Crystal record: AgCu2 (I4/mcm)

This crystal was modelled from AgIn2 (I4/mcm) by replacing In by Cu.

PBEsol: plane-wave DFT, gave the structure
PET-MAD-S 1.6: machine-learned potential, relaxed for itself

Computing times, on virtual CPUs of a shared AMD EPYC server
Method | k-points | One run
PBEsol | 9×9×9 | 35 s on 1 CPU
HSE06 | 7×7×7 | 43 s on 4 CPUs
HISS | 7×7×7 | 42 s on 4 CPUs
PET-MAD-S 1.6 | n/a | under 1 s on 1 CPU
One run is the wall time to compute the 6-atom cell from scratch, at fixed geometry with those k-points, plus any analysis of its bands, orbitals and charges, which differs between methods.

A machine-learned potential finds that this structure, once disturbed, distorts and gains at least 293 meV per atom. The plasma energy is the unscreened one, from the bands' slopes on the Fermi surface, which was sampled on a fine grid of its own, and not on the k-mesh. It is not the plasmon's energy, which is shifted by transitions between bands. Among metals that have been measured, Drude fits to optical data mostly come within 10% of such values for simple and noble metals. They are up to about 40% lower for transition metals and their compounds, and lower still for strongly correlated ones. The mean over directions is a root mean square. The product ρλ of resistivity and mean free path follows from the Fermi surface alone, which was sampled on a fine grid of its own, and not on the k-mesh. It assumes one mean free path λ for all electrons, and gives neither ρ nor λ by itself. The smaller it is, the less resistivity a thin film's or wire's surfaces add. As a guide to real films it is rough: among metals that have been measured, fits to resistivity against thickness match it for some, and are larger for most, at times tenfold. The mean over directions is a harmonic one.

The crystal is tetragonal (I4/mcm). Its primitive cell in POSCAR format:
AgCu2
1.0
-2.8204 2.8204 2.7582
2.8204 -2.8204 2.7582
2.8204 2.8204 -2.7582
Ag Cu
2 4
Direct
0.25 0.25 0
0.75 0.75 0
0.6497 0.1497 0.7995
0.3503 0.8503 0.2005
0.1497 0.3503 0.5
0.8503 0.6497 0.5

Method | Formation energy (eV/atom) | Volume per atom (Å³) | Drude plasma energy (mean over directions), in eV | Resistivity times mean free path, ρλ (mean over directions), in 10⁻¹⁶ Ω m²
PBEsol | 0.422 | 14.63 | 7.62 | 8.9
PET-MAD-S 1.6 | 0.412 | 14.85 | n/a | n/a

It has no band gap in PBEsol. It has none in HSE06 or HISS either. r2SCAN+SOC in a DFT program has no result, as its cell changes shape by over a third as it relaxes.

At 0 K, PBEsol finds it unstable, with imaginary vibration at the zone centre (down to 84i cm⁻¹). In PBEsol it is unstable against its elements.